Relaxed structures: Mg2Y3Au2AgIn

In Mg2Y3Au2AgIn, one Au atom in 6 was replaced by Cu, Pd or Pt. All runs used one cell of 27 atoms, in which the atoms and the lattice relaxed.

Mg2Y3Au2AgIn (Cm), relaxed in r2SCAN:
{"group": "Cm", "cell": {"a": 7.688, "b": 13.182, "c": 4.056, "beta": 90.0}, "sites": [["Ag", "2a", 0.4075, 0, 0.9999], ["Au", "4b", 0.424, 0.3304, 0.5], ["In", "2a", 0.1652, 0.5, 0.5], ["Mg", "4b", 0.2926, 0.1243, 0.5], ["Y", "2a", 0.4966, 0.5, 0.9996], ["Y", "4b", 0.1263, 0.2949, 0.0002]]}

Mg2Y3Au2AgIn (Cm), relaxed in PBEsol:
{"group": "Cm", "cell": {"a": 7.62, "b": 13.081, "c": 4.011, "beta": 90.01}, "sites": [["Ag", "2a", 0.0914, 0.5, 0.9999], ["Au", "4b", 0.0768, 0.1692, 0.5001], ["In", "2a", 0.3332, 0, 0.4999], ["Mg", "4b", 0.208, 0.3749, 0.5], ["Y", "2a", 0.0027, 0, 0.9997], ["Y", "4b", 0.374, 0.2046, 0.0002]]}

Mg2Y3Au2AgIn (Cm), relaxed in HSE06:
{"group": "Cm", "cell": {"a": 7.718, "b": 13.24, "c": 4.056, "beta": 90.02}, "sites": [["Ag", "2a", 0.4086, 0, 0.9999], ["Au", "4b", 0.423, 0.331, 0.5], ["In", "2a", 0.1667, 0.5, 0.5], ["Mg", "4b", 0.2923, 0.125, 0.5], ["Y", "2a", 0.4964, 0.5, 0.9994], ["Y", "4b", 0.1264, 0.2949, 0.0003]]}

Cu substituting for Au in Mg2Y3Au2AgIn (Cm), 1 in 6, relaxed in r2SCAN:
27
Lattice="-4.058 -6.5726 -3.8403 4.0581 -6.5634 3.8246 -4.0586 0.0092 7.6654" pbc="T T T"
Y -4.057 -6.559 -3.811
In -2.027 -6.578 -1.267
Cu -2.03 -10.942 0.604
Au -2.024 -2.219 0.582
Ag -4.066 -6.572 0.696
Ag 0.001 -6.571 0.71
Mg -2.034 -8.222 1.561
Mg -2.035 -4.932 1.577
Y -0.002 -10.432 2.835
Y 0.001 -2.702 2.875
Y -4.058 -6.567 3.848
Y 0.004 -6.55 3.851
Au -6.091 -8.797 4.417
Au -2.031 -8.792 4.398
Au -6.083 -4.335 4.41
Au -2.033 -4.336 4.41
Mg -2.027 -11.49 5.401
Mg -2.035 -1.622 5.422
In -2.035 -6.569 6.392
In 2.032 -6.502 6.353
Y -4.068 -9.271 6.7
Y 0.007 -9.245 6.684
Y -4.054 -3.872 6.698
Y -0.006 -3.865 6.679
Ag 0.007 -6.551 8.356
Mg -2.019 -8.183 9.246
Mg -2.027 -4.93 9.28

Cu substituting for Au in Mg2Y3Au2AgIn (Cm), 1 in 6, relaxed in PBEsol:
27
Lattice="-4.0137 -6.5185 -3.8042 4.0139 -6.5106 3.7907 -4.0134 0.008 7.5944" pbc="T T T"
In -2.003 -6.524 -1.267
Y 0.001 -13.012 0.012
Cu -2.008 -10.855 0.602
Au -2.001 -2.194 0.583
Ag -4.021 -6.521 0.679
Ag 0 -6.523 0.699
Mg -2.012 -8.169 1.551
Mg -2.014 -4.883 1.567
Y 0 -10.35 2.808
Y -0.002 -2.676 2.852
Y -4.014 -6.518 3.806
Y 0.004 -6.495 3.813
Au -6.025 -8.721 4.383
Au -2.007 -8.716 4.363
Au -6.009 -4.305 4.376
Au -2.016 -4.307 4.375
Mg -1.999 -11.388 5.357
Mg -2.017 -1.62 5.377
In -2.014 -6.516 6.322
In 2.011 -6.449 6.286
Y -4.021 -9.195 6.64
Y 0.008 -9.162 6.624
Y -4.01 -3.848 6.644
Y -0.006 -3.841 6.619
Ag 0.008 -6.494 8.272
Mg -1.991 -8.128 9.167
Mg -2.007 -4.882 9.202

Cu substituting for Au in Mg2Y3Au2AgIn (Cm), 1 in 6, relaxed in HSE06:
27
Lattice="-4.0603 -6.5985 -3.8476 4.0604 -6.5992 3.8488 -4.0619 -0.0007 7.698" pbc="T T T"
Y -4.047 -6.593 -3.817
In -2.025 -6.608 -1.274
Cu -2.029 -10.998 0.626
Au -2.029 -2.216 0.595
Ag -4.069 -6.609 0.697
Ag 0.001 -6.597 0.718
Mg -2.035 -8.267 1.582
Mg -2.042 -4.946 1.594
Y 0.008 -10.484 2.868
Y -0.015 -2.717 2.877
Y -4.062 -6.604 3.87
Y -0.007 -6.59 3.879
Au -2.032 -8.835 4.432
Au -6.083 -4.369 4.443
Au -2.04 -4.372 4.442
Au -6.093 -8.836 4.459
Mg -2.027 -11.543 5.438
Mg -2.038 -1.651 5.449
In -2.04 -6.606 6.416
In 2.033 -6.545 6.382
Y -4.053 -9.315 6.731
Y 0.003 -9.297 6.726
Y -4.059 -3.898 6.737
Y -0.017 -3.892 6.718
Ag 0.006 -6.597 8.391
Mg -2.021 -8.24 9.303
Mg -2.025 -4.954 9.319

Pd substituting for Au in Mg2Y3Au2AgIn (Cm), 1 in 6, relaxed in r2SCAN:
27
Lattice="-4.0536 -6.5722 -3.8344 4.0531 -6.5777 3.8444 -4.0524 -0.006 7.678" pbc="T T T"
In -2.031 -6.573 -1.263
Y -0.027 -13.117 0.047
Pd -2.026 -10.952 0.615
Au -2.024 -2.231 0.588
Ag -4.055 -6.583 0.719
Ag 0.004 -6.572 0.716
Mg -2.018 -8.216 1.587
Mg -2.032 -4.936 1.59
Y -0.022 -10.461 2.851
Y 0.023 -2.714 2.887
Y -4.053 -6.593 3.869
Y 0.029 -6.545 3.873
Au -6.085 -8.807 4.422
Au -2.024 -8.808 4.429
Au -2.048 -4.351 4.421
Au -6.058 -4.346 4.423
Mg -2.027 -11.518 5.441
Mg -2.036 -1.641 5.432
In -2.023 -6.585 6.411
In 2.028 -6.565 6.416
Y -4.076 -9.289 6.73
Y 0.001 -9.266 6.709
Y -4.055 -3.889 6.719
Y 0.024 -3.893 6.685
Ag -0.002 -6.576 8.398
Mg -2.026 -8.218 9.279
Mg -2.021 -4.94 9.279

Pd substituting for Au in Mg2Y3Au2AgIn (Cm), 1 in 6, relaxed in PBEsol:
27
Lattice="-4.0062 -6.5235 -3.8009 4.0061 -6.5281 3.8089 -4.0055 -0.0047 7.6091" pbc="T T T"
In -2.006 -6.525 -1.265
Y -0.027 -13.015 0.038
Pd -2.003 -10.871 0.612
Au -2 -2.209 0.588
Ag -4.008 -6.535 0.703
Ag 0.006 -6.528 0.702
Mg -1.996 -8.168 1.577
Mg -2.009 -4.889 1.58
Y -0.021 -10.388 2.821
Y 0.021 -2.688 2.867
Y -4.006 -6.547 3.827
Y 0.029 -6.493 3.831
Au -6.015 -8.736 4.389
Au -1.999 -8.737 4.392
Au -5.983 -4.319 4.389
Au -2.028 -4.322 4.387
Mg -2.001 -11.419 5.394
Mg -2.015 -1.638 5.39
In -2 -6.535 6.339
In 2.004 -6.514 6.343
Y 0.002 -9.188 6.649
Y 0.023 -3.869 6.624
Y -4.027 -9.215 6.673
Y -4.007 -3.866 6.664
Ag -0.003 -6.523 8.313
Mg -1.998 -8.167 9.201
Mg -1.999 -4.89 9.203

Pd substituting for Au in Mg2Y3Au2AgIn (Cm), 1 in 6, relaxed in HSE06:
27
Lattice="-4.0512 -6.6002 -3.8469 4.0494 -6.6098 3.8653 -4.0491 -0.0113 7.711" pbc="T T T"
In -2.026 -6.603 -1.276
Y -0.03 -13.172 0.063
Pd -2.026 -11.012 0.634
Au -2.024 -2.231 0.6
Ag -4.051 -6.616 0.715
Ag 0.006 -6.603 0.717
Mg -2.014 -8.266 1.598
Mg -2.032 -4.948 1.601
Y -0.022 -10.512 2.868
Y 0.017 -2.727 2.899
Y -4.049 -6.633 3.888
Y 0.028 -6.573 3.895
Au -2.058 -4.384 4.45
Au -6.082 -8.841 4.454
Au -2.02 -8.846 4.458
Au -6.042 -4.38 4.453
Mg -2.025 -11.566 5.474
Mg -2.037 -1.663 5.458
In -2.022 -6.619 6.43
In 2.021 -6.601 6.441
Y -0.001 -9.313 6.743
Y 0.023 -3.916 6.714
Y -4.065 -9.335 6.762
Y -4.053 -3.91 6.754
Ag -0.007 -6.609 8.433
Mg -2.025 -8.271 9.33
Mg -2.021 -4.955 9.324

Pt substituting for Au in Mg2Y3Au2AgIn (Cm), 1 in 6, relaxed in r2SCAN:
27
Lattice="-4.0452 -6.5782 -3.8404 4.0447 -6.5762 3.8374 -4.0444 0.0016 7.6772" pbc="T T T"
In -2.032 -6.57 -1.276
Y -0.052 -13.104 0.033
Pt -2.023 -10.935 0.585
Au -2.021 -2.24 0.584
Ag -4.043 -6.58 0.716
Ag -0.002 -6.579 0.707
Mg -2.016 -8.219 1.588
Mg -2.027 -4.932 1.586
Y -0.05 -10.464 2.819
Y 0.061 -2.728 2.907
Y -4.043 -6.591 3.868
Y 0.053 -6.524 3.867
Au -6.072 -8.803 4.403
Au -2.02 -8.8 4.432
Au -6.045 -4.344 4.418
Au -2.045 -4.346 4.419
Mg -2.023 -11.512 5.437
Mg -2.028 -1.636 5.433
In -2.022 -6.582 6.404
In 2.031 -6.582 6.415
Y -4.107 -9.304 6.741
Y 0.002 -9.26 6.698
Y -4.047 -3.883 6.712
Y 0.052 -3.896 6.664
Ag -0.001 -6.568 8.388
Mg -2.025 -8.219 9.263
Mg -2.019 -4.936 9.271

Pt substituting for Au in Mg2Y3Au2AgIn (Cm), 1 in 6, relaxed in PBEsol:
27
Lattice="-3.9989 -6.5298 -3.8065 3.9986 -6.528 3.8039 -3.9986 0.0014 7.6104" pbc="T T T"
In -2.004 -6.525 -1.277
Y -0.049 -13.006 0.027
Pt -1.998 -10.859 0.587
Au -1.998 -2.217 0.586
Ag -3.995 -6.534 0.7
Ag -0.001 -6.528 0.695
Mg -1.99 -8.169 1.581
Mg -2.006 -4.885 1.578
Y -0.047 -10.397 2.796
Y 0.057 -2.703 2.885
Y -3.998 -6.546 3.825
Y 0.051 -6.473 3.828
Au -6.004 -8.734 4.373
Au -1.996 -8.732 4.396
Au -5.973 -4.318 4.385
Au -2.026 -4.318 4.386
Mg -1.998 -11.418 5.392
Mg -2.008 -1.634 5.391
In -2.002 -6.534 6.335
In 2.006 -6.535 6.347
Y 0 -9.185 6.643
Y 0.049 -3.873 6.605
Y -4.056 -9.232 6.686
Y -4.001 -3.859 6.659
Ag -0.003 -6.519 8.307
Mg -2.002 -8.169 9.19
Mg -1.995 -4.887 9.195

Pt substituting for Au in Mg2Y3Au2AgIn (Cm), 1 in 6, relaxed in HSE06:
27
Lattice="-4.021 -6.63 -3.8681 4.0199 -6.6244 3.8597 -4.0205 0.0046 7.7279" pbc="T T T"
In -2.019 -6.622 -1.306
Y -0.056 -13.193 0.028
Pt -2.012 -11.025 0.594
Au -2.006 -2.248 0.598
Ag -4.018 -6.63 0.706
Ag -0.003 -6.631 0.702
Mg -2.005 -8.296 1.6
Mg -2.016 -4.955 1.599
Y -0.054 -10.541 2.824
Y 0.062 -2.752 2.93
Y -4.018 -6.644 3.888
Y 0.056 -6.566 3.888
Au -6.038 -8.86 4.438
Au -2.007 -8.858 4.466
Au -6 -4.384 4.454
Au -2.04 -4.386 4.455
Mg -2.01 -11.584 5.475
Mg -2.018 -1.659 5.474
In -2.012 -6.631 6.426
In 2.017 -6.63 6.436
Y 0.002 -9.326 6.738
Y 0.054 -3.925 6.7
Y -4.086 -9.377 6.788
Y -4.024 -3.91 6.756
Ag -0.002 -6.611 8.432
Mg -2.011 -8.292 9.327
Mg -2.008 -4.957 9.337
